Relaxed structures: CuInO2

Biaxial strain was applied to CuInO2 in the (0001) plane. Positive strain is tensile. The atoms and the rest of the lattice relaxed, so that the only stress is the imposed one.

CuInO2 (R-3m), relaxed in revPBE (SIESTA):
{"group": "R-3m", "cell": {"a": 3.403, "c": 17.702}, "sites": [["Cu", "3a", 0, 0, 0], ["In", "3b", 0, 0, 0.5], ["O", "6c", 0, 0, 0.106]]}

CuInO2 (R-3m), -2% biaxial strain in the (0001) plane, relaxed in PBE (Quantum ESPRESSO) (doubtful):
{"group": "R-3m", "cell": {"a": 3.281, "c": 17.692}, "sites": [["Cu", "3a", 0, 0, 0], ["In", "3b", 0, 0, 0.5], ["O", "6c", 0, 0, 0.1047]]}

CuInO2 (R-3m), -2% biaxial strain in the (0001) plane, relaxed in revPBE (SIESTA):
{"group": "R-3m", "cell": {"a": 3.335, "c": 17.915}, "sites": [["Cu", "3a", 0, 0, 0], ["In", "3b", 0, 0, 0.5], ["O", "6c", 0, 0, 0.1049]]}

CuInO2 (R-3m), -1% biaxial strain in the (0001) plane, relaxed in PBE (Quantum ESPRESSO) (doubtful):
{"group": "R-3m", "cell": {"a": 3.314, "c": 17.584}, "sites": [["Cu", "3a", 0, 0, 0], ["In", "3b", 0, 0, 0.5], ["O", "6c", 0, 0, 0.1053]]}

CuInO2 (R-3m), -1% biaxial strain in the (0001) plane, relaxed in revPBE (SIESTA):
{"group": "R-3m", "cell": {"a": 3.369, "c": 17.807}, "sites": [["Cu", "3a", 0, 0, 0], ["In", "3b", 0, 0, 0.5], ["O", "6c", 0, 0, 0.1054]]}

CuInO2 (R-3m), +1% biaxial strain in the (0001) plane, relaxed in PBE (Quantum ESPRESSO) (doubtful):
{"group": "R-3m", "cell": {"a": 3.381, "c": 17.372}, "sites": [["Cu", "3a", 0, 0, 0], ["In", "3b", 0, 0, 0.5], ["O", "6c", 0, 0, 0.1063]]}

CuInO2 (R-3m), +1% biaxial strain in the (0001) plane, relaxed in revPBE (SIESTA):
{"group": "R-3m", "cell": {"a": 3.437, "c": 17.597}, "sites": [["Cu", "3a", 0, 0, 0], ["In", "3b", 0, 0, 0.5], ["O", "6c", 0, 0, 0.1065]]}

CuInO2 (R-3m), +2% biaxial strain in the (0001) plane, relaxed in PBE (Quantum ESPRESSO) (doubtful):
{"group": "R-3m", "cell": {"a": 3.415, "c": 17.265}, "sites": [["Cu", "3a", 0, 0, 0], ["In", "3b", 0, 0, 0.5], ["O", "6c", 0, 0, 0.1069]]}

CuInO2 (R-3m), +2% biaxial strain in the (0001) plane, relaxed in revPBE (SIESTA):
{"group": "R-3m", "cell": {"a": 3.471, "c": 17.494}, "sites": [["Cu", "3a", 0, 0, 0], ["In", "3b", 0, 0, 0.5], ["O", "6c", 0, 0, 0.107]]}

CuInO2 (R-3m), +2% biaxial strain in the (0001) plane, other dimensions held, relaxed in PBE (Quantum ESPRESSO) (doubtful):
{"group": "R-3m", "cell": {"a": 3.415, "c": 17.474}, "sites": [["Cu", "3a", 0, 0, 0], ["In", "3b", 0, 0, 0.5], ["O", "6c", 0, 0, 0.1064]]}

CuInO2 (R-3m), +2% biaxial strain in the (0001) plane, other dimensions held, relaxed in revPBE (SIESTA):
{"group": "R-3m", "cell": {"a": 3.471, "c": 17.703}, "sites": [["Cu", "3a", 0, 0, 0], ["In", "3b", 0, 0, 0.5], ["O", "6c", 0, 0, 0.1066]]}
